Trigonal SrZrAs2 from first principles

This crystal was built from SrZrBi2 (R-3m; itself made from YP by substitution) by replacing Bi by As.

Method
Structure relaxed by PBEsol in the program GPAW. Relaxed separately: the machine-learned potential PET-MAD-S 1.6.

Computing times, on virtual CPUs of a shared server
Method | k-points | One run
PBEsol (GPAW) | 10×10×10 | 2 min on 4 CPUs
PET-MAD-S 1.6 | n/a | under 1 s on 1 CPU
One run is the wall time to compute the 4-atom cell from scratch, at fixed geometry with those k-points, plus any analysis of its bands, orbitals and charges, which differs between methods.

The density of states is a broadened average over interpolated bands, and can be 20% or more from the value at the Fermi level itself. The Fermi velocity is from interpolated bands, which at times puts it 10 to 20% too low.

Structure
The crystal is trigonal (R-3m). Its primitive cell in JSON:
{"lattice_angstrom": [[1.9893, 3.4455, 0.0], [-1.9893, 3.4455, 0.0], [0.0, -2.297, 7.0259]], "species": ["Sr", "Zr", "As", "As"], "fractional": [[0.0, 0.0, 0.0], [0.5, 0.5, 0.5], [0.7621, 0.7621, 0.2864], [0.2379, 0.2379, 0.7136]]}

Properties
Property | PBEsol | PET-MAD-S 1.6
Formation energy (eV/atom) | −1.169 | −1.391
Volume per atom (Å³) | 24.08 | 24.99
Bulk modulus (GPa) | n/a | 69
Density of states at E_F (states/eV per atom) | 0.18 | n/a
Highest phonon at Γ (cm⁻¹) | n/a | 209
Mean Fermi velocity (10⁵ m/s) | 5.9 | n/a

It has no band gap in PBEsol, and the states at the Fermi level are mainly As p and Zr d.

Stability
At 0 K, local-orbital PBE in the program CP2K finds no imaginary vibration at the zone centre.